Relaxed structures: YNi4Cd

In YNi4Cd, a fraction x of the Y atoms was replaced by Lu. Every composition used one cell of 24 atoms with 4 of these sites, and the atoms and the lattice relaxed.

YNi4Cd (F-43m), relaxed in BEEF-vdW (VASP):
{"group": "F-43m", "cell": {"a": 7.082}, "sites": [["Cd", "4d", 0.25, 0.25, 0.75], ["Ni", "16e", 0.1242, 0.1242, 0.3758], ["Y", "4a", 0, 0, 0]]}

Y3LuNi16Cd4 (P-43m), relaxed in PBEsol (VASP):
{"group": "P-43m", "cell": {"a": 6.914}, "sites": [["Cd", "4e", 0.2487, 0.2487, 0.7513], ["Lu", "1a", 0, 0, 0], ["Ni", "4e", 0.3758, 0.3758, 0.3758], ["Ni", "12i", 0.1233, 0.1233, 0.3744], ["Y", "3c", 0, 0.5, 0.5]]}

Y3LuNi16Cd4 (P-43m), relaxed in BEEF-vdW (VASP):
{"group": "P-43m", "cell": {"a": 7.068}, "sites": [["Cd", "4e", 0.2489, 0.2489, 0.7511], ["Lu", "1a", 0, 0, 0], ["Ni", "4e", 0.3756, 0.3756, 0.3756], ["Ni", "12i", 0.1234, 0.1234, 0.3742], ["Y", "3c", 0, 0.5, 0.5]]}

YLuNi8Cd2 (P-4m2), relaxed in r2SCAN (VASP):
{"group": "P-4m2", "cell": {"a": 4.908, "c": 6.944}, "sites": [["Cd", "2g", 0, 0.5, 0.2529], ["Lu", "1c", 0.5, 0.5, 0.5], ["Ni", "4j", 0, 0.2497, 0.6222], ["Ni", "4k", 0.2536, 0.5, 0.874], ["Y", "1a", 0, 0, 0]]}

YLuNi8Cd2 (P-4m2), relaxed in BEEF-vdW (VASP):
{"group": "P-4m2", "cell": {"a": 4.988, "c": 7.056}, "sites": [["Cd", "2g", 0, 0.5, 0.2522], ["Lu", "1c", 0.5, 0.5, 0.5], ["Ni", "4j", 0, 0.25, 0.6227], ["Ni", "4k", 0.2528, 0.5, 0.874], ["Y", "1a", 0, 0, 0]]}

YLu3Ni16Cd4 (P-43m), relaxed in PBEsol (VASP):
{"group": "P-43m", "cell": {"a": 6.886}, "sites": [["Cd", "4e", 0.2512, 0.2512, 0.7488], ["Lu", "3c", 0, 0.5, 0.5], ["Ni", "4e", 0.3759, 0.3759, 0.3759], ["Ni", "12i", 0.1251, 0.1251, 0.3772], ["Y", "1a", 0, 0, 0]]}

YLu3Ni16Cd4 (P-43m), relaxed in BEEF-vdW (VASP):
{"group": "P-43m", "cell": {"a": 7.041}, "sites": [["Cd", "4e", 0.2511, 0.2511, 0.7489], ["Lu", "3c", 0, 0.5, 0.5], ["Ni", "4e", 0.3757, 0.3757, 0.3757], ["Ni", "12i", 0.1252, 0.1252, 0.3771], ["Y", "1a", 0, 0, 0]]}

LuNi4Cd (F-43m), relaxed in r2SCAN (VASP):
{"group": "F-43m", "cell": {"a": 6.911}, "sites": [["Cd", "4d", 0.25, 0.25, 0.75], ["Lu", "4a", 0, 0, 0], ["Ni", "16e", 0.1242, 0.1242, 0.3758]]}

LuNi4Cd (F-43m), relaxed in PBEsol (VASP):
{"group": "F-43m", "cell": {"a": 6.872}, "sites": [["Cd", "4d", 0.25, 0.25, 0.75], ["Lu", "4a", 0, 0, 0], ["Ni", "16e", 0.1243, 0.1243, 0.3757]]}

LuNi4Cd (F-43m), relaxed in BEEF-vdW (VASP):
{"group": "F-43m", "cell": {"a": 7.026}, "sites": [["Cd", "4d", 0.25, 0.25, 0.75], ["Lu", "4a", 0, 0, 0], ["Ni", "16e", 0.1244, 0.1244, 0.3756]]}
